Relaxed structures: YZrS2

Hydrostatic pressure was applied to YZrS2. The atoms and the lattice relaxed at each pressure.

YZrS2 (R-3m), unstable to distortion according to a learned potential, relaxed in PBE (VASP):
{"group": "R-3m", "cell": {"a": 3.806, "c": 18.539}, "sites": [["S", "6c", 0, 0, 0.2463], ["Y", "3a", 0, 0, 0], ["Zr", "3b", 0, 0, 0.5]]}

YZrS2 (R-3m), at 3 GPa, relaxed in PBE (VASP):
{"group": "R-3m", "cell": {"a": 3.773, "c": 18.388}, "sites": [["S", "6c", 0, 0, 0.2463], ["Y", "3a", 0, 0, 0], ["Zr", "3b", 0, 0, 0.5]]}

YZrS2 (R-3m), at 6 GPa, relaxed in PBE (VASP):
{"group": "R-3m", "cell": {"a": 3.744, "c": 18.252}, "sites": [["S", "6c", 0, 0, 0.2464], ["Y", "3a", 0, 0, 0], ["Zr", "3b", 0, 0, 0.5]]}

YZrS2 (R-3m), at 9 GPa, relaxed in PBE (VASP):
{"group": "R-3m", "cell": {"a": 3.717, "c": 18.13}, "sites": [["S", "6c", 0, 0, 0.2465], ["Y", "3a", 0, 0, 0], ["Zr", "3b", 0, 0, 0.5]]}

YZrS2 (R-3m), at 12 GPa, relaxed in PBE (VASP):
{"group": "R-3m", "cell": {"a": 3.693, "c": 18.018}, "sites": [["S", "6c", 0, 0, 0.2465], ["Y", "3a", 0, 0, 0], ["Zr", "3b", 0, 0, 0.5]]}
